Relaxed structures: GaSb

In GaSb, one Ga atom in 18 was replaced by Zn, Cd or Pb. All runs used one cell of 36 atoms, in which the atoms and the lattice relaxed.

Zn substituting for Ga in GaSb (P3m1), 1 in 18, relaxed in PBE (VASP):
{"group": "R3m", "cell": {"a": 13.113, "c": 21.599}, "sites": [["Ga", "3a", 0, 0, 0.6112], ["Ga", "3a", 0, 0, 0.945], ["Ga", "9b", 0.1095, 0.5548, 0.7786], ["Ga", "9b", 0.1097, 0.2195, 0.4451], ["Ga", "9b", 0.1106, 0.5553, 0.4447], ["Ga", "18c", 0.0005, 0.3357, 0.944], ["Sb", "3a", 0, 0, 0.0698], ["Sb", "3a", 0, 0, 0.4006], ["Sb", "3a", 0, 0, 0.7362], ["Sb", "9b", 0.1095, 0.2189, 0.2361], ["Sb", "9b", 0.1104, 0.5552, 0.5697], ["Sb", "9b", 0.1107, 0.5553, 0.2363], ["Sb", "18c", 0.0004, 0.3329, 0.4023], ["Zn", "3a", 0, 0, 0.278]]}

Cd substituting for Ga in GaSb (P3m1), 1 in 18, relaxed in PBE (VASP):
{"group": "R3m", "cell": {"a": 13.168, "c": 21.738}, "sites": [["Cd", "3a", 0, 0, 0.9451], ["Ga", "3a", 0, 0, 0.2781], ["Ga", "3a", 0, 0, 0.6119], ["Ga", "9b", 0.1079, 0.554, 0.4437], ["Ga", "9b", 0.1106, 0.2211, 0.1132], ["Ga", "9b", 0.1106, 0.5553, 0.1114], ["Ga", "18c", 0.0013, 0.3338, 0.9442], ["Sb", "3a", 0, 0, 0.0731], ["Sb", "3a", 0, 0, 0.403], ["Sb", "3a", 0, 0, 0.7367], ["Sb", "9b", 0.1042, 0.5521, 0.5668], ["Sb", "9b", 0.1101, 0.5551, 0.9037], ["Sb", "9b", 0.1104, 0.5552, 0.2362], ["Sb", "18c", 0.0003, 0.3349, 0.7352]]}

Pb substituting for Ga in GaSb (P3m1), 1 in 18, relaxed in PBE (VASP):
{"group": "R3m", "cell": {"a": 13.284, "c": 21.716}, "sites": [["Ga", "3a", 0, 0, 0.6115], ["Ga", "3a", 0, 0, 0.9448], ["Ga", "9b", 0.108, 0.554, 0.1127], ["Ga", "9b", 0.1089, 0.5544, 0.7753], ["Ga", "9b", 0.111, 0.2221, 0.7774], ["Ga", "18c", 0.0036, 0.3348, 0.6115], ["Pb", "3a", 0, 0, 0.2758], ["Sb", "3a", 0, 0, 0.0704], ["Sb", "3a", 0, 0, 0.412], ["Sb", "3a", 0, 0, 0.7365], ["Sb", "9b", 0.0911, 0.5455, 0.8993], ["Sb", "9b", 0.1107, 0.5553, 0.2374], ["Sb", "9b", 0.111, 0.222, 0.9028], ["Sb", "18c", 0.0011, 0.3339, 0.4025]]}
